Crystal record: MgScTiCSn (Pmmm)

This crystal was derived from MgSc2CSn (P4/mmm) by replacing 50% of the Sc by Ti in an ordered pattern.

Method
The geometry is from r2SCAN (our DFT code, 500 eV cutoff) under symmetry constraints. Values from the hybrid HSE06 (our DFT code), PBEsol (our DFT code) and the machine-learned potential MACE-MPA-0 follow a separate relaxation.

Computing times, on virtual CPUs of a shared Intel Xeon server
Method | k-points | One run
r2SCAN (our DFT code) | 9×9×9 | 78 s on 1 CPU
r2SCAN (VASP) | 9×9×9 | not given
PBEsol (our DFT code) | 9×9×9 | 65 s on 1 CPU
r2SCAN+rVV10 (our DFT code) | 9×9×9 | 69 s on 1 CPU
HSE06 (our DFT code) | 7×7×7 | 2.1 min on 2 CPUs
HSE03 (our DFT code) | 7×7×7 | 1.8 min on 2 CPUs
MACE-MPA-0 | n/a | under 1 s on 1 CPU
PBEsol+DMFT (w2dynamics) | 8×8×8 | not given
One run is the wall time to compute the 5-atom cell from scratch, at fixed geometry with those k-points, plus any analysis of its bands, orbitals and charges, which differs between methods. DMFT's k-points and times are for primitive cells, which can have fewer atoms, and one run covers its bands and all the iterations of its loop.

The formation energy's elemental references include diamond-cubic C. HSE06 tends to make a metal's bands too wide and its moments too large, so a GGA is often nearer to measurement. The density of states is a broadened average over interpolated bands, and can be 20% or more from the value at the Fermi level itself.

Structure
The crystal is orthorhombic (Pmmm). Its primitive cell in POSCAR format:
MgScTiCSn
1.0
0 4.278 0
4.3587 0 0
0 0 -4.5125
C Mg Ti Sc Sn
1 1 1 1 1
Direct
0 0.5 0
0 0 0
0.5 0.5 0
0 0.5 0.5
0.5 0 0.5

Stability
At 0 K, r2SCAN finds no imaginary vibration at the zone centre, though MACE-MPA-0 finds it unstable, with imaginary vibration in a supercell of 40 atoms (down to 66i cm⁻¹).

Properties
Property | r2SCAN | HSE06 | PBEsol | MACE-MPA-0
Formation energy (eV/atom) | −0.567 | −0.526 | −0.510 | −0.463
Volume per atom (Å³) | 16.83 | 16.69 | 16.47 | 16.92
Bulk modulus (GPa) | n/a | 114 | 112 | 103
Density of states at E_F (states/eV per atom) | 0.55 | 0.39 | 0.59 | n/a
Shear modulus (GPa) | n/a | 88 | 84 | 67
Debye temperature from elasticity (K) | n/a | 544 | 528 | 475
Highest phonon at Γ (cm⁻¹) | 606 | 608 | 613 | 462

It has no band gap in r2SCAN, and the states at the Fermi level are mainly Ti d. It has none in HSE06 or HSE03 either. Dynamical mean-field theory (PBEsol+DMFT in w2dynamics; U = 3.7 eV and J = 0.57 eV on Ti d) describes the paramagnet at 600 K. Such results depend on U and J. The paramagnet is a Fermi liquid. It has a mass enhancement of 1.3 and no large unscreened d moment.